Crystal record: Sc2In3Ga3O12 (R3)

Sc2In3Ga3O12 was derived from ScIn3O6 (R3; itself made from In2O3 by substitution) by replacing 50% of the In by Al in an ordered pattern, then replacing Al by Ga.

PBEsol: plane-wave DFT (VASP), gave the structure
MACE-MPA-0: machine-learned potential, relaxed for itself

Computing times, on virtual CPUs of a shared server
Method | k-points | One run
PBEsol (VASP) | 5×5×5 | 4 min on 4 CPUs
MACE-MPA-0 | n/a | under 1 s on 1 CPU
One run is the wall time to compute the 20-atom cell from scratch, at fixed geometry with those k-points, plus any analysis of its bands, orbitals and charges, which differs between methods.

data_Sc2In3Ga3O12
_symmetry_space_group_name_H-M 'R3'
_symmetry_Int_Tables_number 146
_cell_length_a 5.284
_cell_length_b 5.284
_cell_length_c 28.024
_cell_angle_alpha 90
_cell_angle_beta 90
_cell_angle_gamma 120
loop_
_atom_site_label
_atom_site_fract_x
_atom_site_fract_y
_atom_site_fract_z
O1 0.3879 0.0232 0.2086
O2 0.0536 0.3816 0.0398
O3 0.309 0.3484 0.2892
O4 0.3229 0.3031 0.1266
Sc1 0 0 0.4299
Sc2 0 0 0.929
Ga1 0 0 0.3216
Ga2 0 0 0.8236
In1 0 0 0.1822
In2 0 0 0.6771
In3 0 0 0.0721
Ga3 0 0 0.5718

Sc has 6 O at 2.07 to 2.18 Å; In has 6 O at 2.10 to 2.27 Å; Ga has 6 O at 1.94 to 2.16 Å.

Band gap (eV): PBEsol gives 2.49
Formation energy (eV/atom): PBEsol gives −2.226, MACE-MPA-0 gives −2.270
Volume per atom (Å³): PBEsol gives 11.29, MACE-MPA-0 gives 11.67
Bulk modulus (GPa): MACE-MPA-0 gives 160
Harmonic-mean electron mass (m_e): PBEsol gives 0.278

In PBEsol the gap is nearly direct; the valence edge is mainly O p.

At 0 K, MACE-MPA-0 finds no imaginary vibration in a supercell of 80 atoms.